Relaxed structures: TiAg

A uniaxial stress strained TiAg along [100]. Positive strain is tensile. Indices refer to the conventional cell of the ordered crystal (P4/nmm). On the cubic axes of the simpler crystal in which Ti and Ag aren't told apart, [100] is of the type <110>. The atoms and the rest of the lattice relaxed, so that the only stress is the imposed one.

TiAg (P4/nmm), relaxed in TPSS (VASP):
{"group": "P4/nmm", "origin": 2, "cell": {"a": 2.897, "c": 8.088}, "sites": [["Ag", "2c", 0.25, 0.25, 0.373], ["Ti", "2c", 0.25, 0.25, 0.8833]]}

TiAg (P4/nmm), relaxed in LDA (SIESTA):
{"group": "P4/nmm", "origin": 2, "cell": {"a": 2.852, "c": 7.878}, "sites": [["Ag", "2c", 0.25, 0.25, 0.3729], ["Ti", "2c", 0.25, 0.25, 0.8825]]}

TiAg (P4/nmm), -1.5% uniaxial strain along [100], relaxed in PBEsol (VASP):
{"group": "Pmmn", "origin": 2, "cell": {"a": 2.83, "b": 2.871, "c": 8.108}, "sites": [["Ag", "2b", 0.25, 0.75, 0.627], ["Ti", "2b", 0.25, 0.75, 0.1165]]}

TiAg (P4/nmm), -1.5% uniaxial strain along [100], relaxed in TPSS (VASP):
{"group": "Pmmn", "origin": 2, "cell": {"a": 2.854, "b": 2.895, "c": 8.162}, "sites": [["Ag", "2b", 0.25, 0.75, 0.627], ["Ti", "2b", 0.25, 0.75, 0.1164]]}

TiAg (P4/nmm), -1.5% uniaxial strain along [100], relaxed in LDA (SIESTA):
{"group": "Pmmn", "origin": 2, "cell": {"a": 2.809, "b": 2.846, "c": 7.975}, "sites": [["Ag", "2b", 0.25, 0.75, 0.6271], ["Ti", "2b", 0.25, 0.75, 0.1172]]}

TiAg (P4/nmm), -0.75% uniaxial strain along [100], relaxed in PBEsol (VASP):
{"group": "Pmmn", "origin": 2, "cell": {"a": 2.851, "b": 2.872, "c": 8.069}, "sites": [["Ag", "2b", 0.25, 0.75, 0.627], ["Ti", "2b", 0.25, 0.75, 0.1166]]}

TiAg (P4/nmm), -0.75% uniaxial strain along [100], relaxed in TPSS (VASP):
{"group": "Pmmn", "origin": 2, "cell": {"a": 2.876, "b": 2.896, "c": 8.124}, "sites": [["Ag", "2b", 0.25, 0.75, 0.627], ["Ti", "2b", 0.25, 0.75, 0.1165]]}

TiAg (P4/nmm), -0.75% uniaxial strain along [100], relaxed in LDA (SIESTA):
{"group": "Pmmn", "origin": 2, "cell": {"a": 2.83, "b": 2.848, "c": 7.927}, "sites": [["Ag", "2b", 0.25, 0.75, 0.6271], ["Ti", "2b", 0.25, 0.75, 0.1174]]}

TiAg (P4/nmm), +0.75% uniaxial strain along [100], relaxed in PBEsol (VASP):
{"group": "Pmmn", "origin": 2, "cell": {"a": 2.874, "b": 2.895, "c": 7.994}, "sites": [["Ag", "2b", 0.25, 0.75, 0.6269], ["Ti", "2b", 0.25, 0.75, 0.1169]]}

TiAg (P4/nmm), +0.75% uniaxial strain along [100], relaxed in TPSS (VASP):
{"group": "Pmmn", "origin": 2, "cell": {"a": 2.899, "b": 2.919, "c": 8.051}, "sites": [["Ag", "2b", 0.25, 0.75, 0.6269], ["Ti", "2b", 0.25, 0.75, 0.1168]]}

TiAg (P4/nmm), +0.75% uniaxial strain along [100], relaxed in LDA (SIESTA):
{"group": "Pmmn", "origin": 2, "cell": {"a": 2.855, "b": 2.873, "c": 7.832}, "sites": [["Ag", "2b", 0.25, 0.75, 0.6271], ["Ti", "2b", 0.25, 0.75, 0.1176]]}

TiAg (P4/nmm), +1.5% uniaxial strain along [100], relaxed in PBEsol (VASP):
{"group": "Pmmn", "origin": 2, "cell": {"a": 2.876, "b": 2.916, "c": 7.955}, "sites": [["Ag", "2b", 0.25, 0.75, 0.6269], ["Ti", "2b", 0.25, 0.75, 0.1171]]}

TiAg (P4/nmm), +1.5% uniaxial strain along [100], relaxed in TPSS (VASP):
{"group": "Pmmn", "origin": 2, "cell": {"a": 2.9, "b": 2.941, "c": 8.014}, "sites": [["Ag", "2b", 0.25, 0.75, 0.6269], ["Ti", "2b", 0.25, 0.75, 0.117]]}

TiAg (P4/nmm), +1.5% uniaxial strain along [100], relaxed in LDA (SIESTA):
{"group": "Pmmn", "origin": 2, "cell": {"a": 2.857, "b": 2.894, "c": 7.786}, "sites": [["Ag", "2b", 0.25, 0.75, 0.6271], ["Ti", "2b", 0.25, 0.75, 0.1178]]}

TiAg (P4/nmm), +1.5% uniaxial strain along [100], other dimensions held, relaxed in PBEsol (VASP):
{"group": "Pmmn", "origin": 2, "cell": {"a": 2.873, "b": 2.916, "c": 8.032}, "sites": [["Ag", "2b", 0.25, 0.75, 0.627], ["Ti", "2b", 0.25, 0.75, 0.1166]]}

TiAg (P4/nmm), +1.5% uniaxial strain along [100], other dimensions held, relaxed in TPSS (VASP):
{"group": "Pmmn", "origin": 2, "cell": {"a": 2.897, "b": 2.941, "c": 8.087}, "sites": [["Ag", "2b", 0.25, 0.75, 0.627], ["Ti", "2b", 0.25, 0.75, 0.1166]]}

TiAg (P4/nmm), +1.5% uniaxial strain along [100], other dimensions held, relaxed in LDA (SIESTA):
{"group": "Pmmn", "origin": 2, "cell": {"a": 2.852, "b": 2.894, "c": 7.878}, "sites": [["Ag", "2b", 0.25, 0.75, 0.6272], ["Ti", "2b", 0.25, 0.75, 0.1174]]}
